CsRbAu2 (Amm2)

The starting structure is a calculated one from the Alexandria database (agm005600208).

Method
r2SCAN: meta-GGA DFT (our DFT code), gave the structure
PBEsol: plane-wave DFT (our DFT code), relaxed for itself
HSEsol+SOC: hybrid DFT (our DFT code), at the r2SCAN geometry
PET-OMat-S: machine-learned potential, relaxed for itself

Computing times, on virtual CPUs of a shared AMD EPYC server
Method | k-points | One run
r2SCAN (our DFT code) | 6×6×6 | 55 s on 1 CPU
r2SCAN (VASP) | 6×6×6 | not given
PBEsol (our DFT code) | 6×6×6 | 37 s on 1 CPU
revTPSS (VASP) | 6×6×6 | not given
HSE06 (Quantum ESPRESSO) | 3×4×4 | not given
HSEsol+SOC (our DFT code) | 3×4×4 | 2.4 min on 2 CPUs
PET-OMat-S | n/a | under 1 s on 1 CPU
One run is the wall time to compute the 4-atom cell from scratch, at fixed geometry with those k-points, plus any analysis of its bands, orbitals and charges, which differs between methods.

HSEsol is HSE06's screened hybrid on PBEsol in place of PBE.

Structure
data_CsRbAu2
_symmetry_space_group_name_H-M 'Amm2'
_symmetry_Int_Tables_number 38
_cell_length_a 4.943
_cell_length_b 4.933
_cell_length_c 12.533
_cell_angle_alpha 90
_cell_angle_beta 90
_cell_angle_gamma 90
loop_
_atom_site_label
_atom_site_fract_x
_atom_site_fract_y
_atom_site_fract_z
Rb1 0.5 0 0.2807
Cs1 0 0 0.9992
Au1 0 0 0.7063
Au2 0.5 0 0.5822

Properties
Property | Method and value
Band gap (eV) | r2SCAN gives 0.36, PBEsol gives 0.00, HSEsol+SOC gives 0.18
Formation energy (eV/atom) | r2SCAN gives −0.345, PBEsol gives −0.197, PET-OMat-S gives −0.326
Volume per atom (Å³) | r2SCAN gives 38.20, PBEsol gives 36.37, PET-OMat-S gives 40.10
Bulk modulus (GPa) | PBEsol gives 16, PET-OMat-S gives 12
Harmonic-mean hole mass (m_e) | r2SCAN gives 0.29
Shear modulus (GPa) | PBEsol gives 7, PET-OMat-S gives 7
Debye temperature from elasticity (K) | PBEsol gives 102, PET-OMat-S gives 99
Highest TO phonon at Γ (cm⁻¹) | PBEsol gives 108, PET-OMat-S gives 72

In r2SCAN the gap is direct; the valence edge is mainly Au s.

Stability
At 0 K, PBEsol finds no imaginary vibration at the zone centre.